Relaxed structures: MgMoN2

A uniaxial stress strained MgMoN2 along [11-20]. Positive strain is tensile. The atoms and the rest of the lattice relaxed, so that the only stress is the imposed one.

MgMoN2 (P63/mmc), relaxed in LDA (VASP):
{"group": "P6_3/mmc", "cell": {"a": 2.879, "c": 10.422}, "sites": [["Mg", "2a", 0, 0, 0], ["Mo", "2c", "1/3", "2/3", 0.25], ["N", "4f", "1/3", "2/3", 0.6277]]}

MgMoN2 (P63/mmc), -0.5% uniaxial strain along [11-20], relaxed in HSE06 (VASP):
{"group": "Cmcm", "cell": {"a": 2.878, "b": 5.018, "c": 10.5}, "sites": [["Mg", "4a", 0, 0, 0], ["Mo", "4c", 0, 0.3334, 0.25], ["N", "8f", 0, 0.3332, 0.6283]]}

MgMoN2 (P63/mmc), -0.5% uniaxial strain along [11-20], relaxed in PBEsol (GPAW):
{"group": "Cmcm", "cell": {"a": 2.883, "b": 5.025, "c": 10.515}, "sites": [["Mg", "4a", 0, 0, 0], ["Mo", "4c", 0, 0.3335, 0.25], ["N", "8f", 0, 0.3332, 0.6282]]}

MgMoN2 (P63/mmc), -0.5% uniaxial strain along [11-20], relaxed in r2SCAN (VASP):
{"group": "Cmcm", "cell": {"a": 2.896, "b": 5.049, "c": 10.526}, "sites": [["Mg", "4a", 0, 0, 0], ["Mo", "4c", 0, 0.3334, 0.25], ["N", "8f", 0, 0.3332, 0.6271]]}

MgMoN2 (P63/mmc), -0.5% uniaxial strain along [11-20], relaxed in LDA (VASP):
{"group": "Cmcm", "cell": {"a": 2.865, "b": 4.994, "c": 10.429}, "sites": [["Mg", "4a", 0, 0, 0], ["Mo", "4c", 0, 0.3335, 0.25], ["N", "8f", 0, 0.3332, 0.6276]]}

MgMoN2 (P63/mmc), +0.5% uniaxial strain along [11-20], relaxed in HSE06 (VASP):
{"group": "Cmcm", "cell": {"a": 2.907, "b": 5.004, "c": 10.488}, "sites": [["Mg", "4a", 0, 0, 0], ["Mo", "4c", 0, 0.3333, 0.75], ["N", "8f", 0, 0.3334, 0.1283]]}

MgMoN2 (P63/mmc), +0.5% uniaxial strain along [11-20], relaxed in PBEsol (GPAW):
{"group": "Cmcm", "cell": {"a": 2.912, "b": 5.011, "c": 10.502}, "sites": [["Mg", "4a", 0, 0, 0], ["Mo", "4c", 0, 0.3332, 0.75], ["N", "8f", 0, 0.3335, 0.1282]]}

MgMoN2 (P63/mmc), +0.5% uniaxial strain along [11-20], relaxed in r2SCAN (VASP):
{"group": "Cmcm", "cell": {"a": 2.925, "b": 5.035, "c": 10.514}, "sites": [["Mg", "4a", 0, 0, 0], ["Mo", "4c", 0, 0.3333, 0.75], ["N", "8f", 0, 0.3334, 0.1272]]}

MgMoN2 (P63/mmc), +0.5% uniaxial strain along [11-20], relaxed in LDA (VASP):
{"group": "Cmcm", "cell": {"a": 2.894, "b": 4.98, "c": 10.415}, "sites": [["Mg", "4a", 0, 0, 0], ["Mo", "4c", 0, 0.3331, 0.75], ["N", "8f", 0, 0.3335, 0.1277]]}

MgMoN2 (P63/mmc), +1% uniaxial strain along [11-20], relaxed in HSE06 (VASP):
{"group": "Cmcm", "cell": {"a": 2.922, "b": 4.997, "c": 10.482}, "sites": [["Mg", "4a", 0, 0, 0], ["Mo", "4c", 0, 0.3332, 0.75], ["N", "8f", 0, 0.3335, 0.1284]]}

MgMoN2 (P63/mmc), +1% uniaxial strain along [11-20], relaxed in PBEsol (GPAW):
{"group": "Cmcm", "cell": {"a": 2.926, "b": 5.004, "c": 10.496}, "sites": [["Mg", "4a", 0, 0, 0], ["Mo", "4c", 0, 0.333, 0.75], ["N", "8f", 0, 0.3336, 0.1282]]}

MgMoN2 (P63/mmc), +1% uniaxial strain along [11-20], relaxed in r2SCAN (VASP):
{"group": "Cmcm", "cell": {"a": 2.94, "b": 5.028, "c": 10.508}, "sites": [["Mg", "4a", 0, 0, 0], ["Mo", "4c", 0, 0.3333, 0.75], ["N", "8f", 0, 0.3335, 0.1272]]}

MgMoN2 (P63/mmc), +1% uniaxial strain along [11-20], relaxed in LDA (VASP):
{"group": "Cmcm", "cell": {"a": 2.908, "b": 4.973, "c": 10.409}, "sites": [["Mg", "4a", 0, 0, 0], ["Mo", "4c", 0, 0.333, 0.75], ["N", "8f", 0, 0.3336, 0.1277]]}

MgMoN2 (P63/mmc), +1% uniaxial strain along [11-20], other dimensions held, relaxed in HSE06 (VASP):
{"group": "Cmcm", "cell": {"a": 2.922, "b": 5.01, "c": 10.494}, "sites": [["Mg", "4a", 0, 0, 0], ["Mo", "4c", 0, 0.3333, 0.75], ["N", "8f", 0, 0.3334, 0.1285]]}

MgMoN2 (P63/mmc), +1% uniaxial strain along [11-20], other dimensions held, relaxed in PBEsol (GPAW):
{"group": "Cmcm", "cell": {"a": 2.926, "b": 5.018, "c": 10.508}, "sites": [["Mg", "4a", 0, 0, 0], ["Mo", "4c", 0, 0.3331, 0.75], ["N", "8f", 0, 0.3336, 0.1283]]}

MgMoN2 (P63/mmc), +1% uniaxial strain along [11-20], other dimensions held, relaxed in r2SCAN (VASP):
{"group": "Cmcm", "cell": {"a": 2.94, "b": 5.042, "c": 10.52}, "sites": [["Mg", "4a", 0, 0, 0], ["Mo", "4c", 0, 0.3333, 0.75], ["N", "8f", 0, 0.3334, 0.1273]]}

MgMoN2 (P63/mmc), +1% uniaxial strain along [11-20], other dimensions held, relaxed in LDA (VASP):
{"group": "Cmcm", "cell": {"a": 2.908, "b": 4.987, "c": 10.422}, "sites": [["Mg", "4a", 0, 0, 0], ["Mo", "4c", 0, 0.3331, 0.75], ["N", "8f", 0, 0.3335, 0.1278]]}
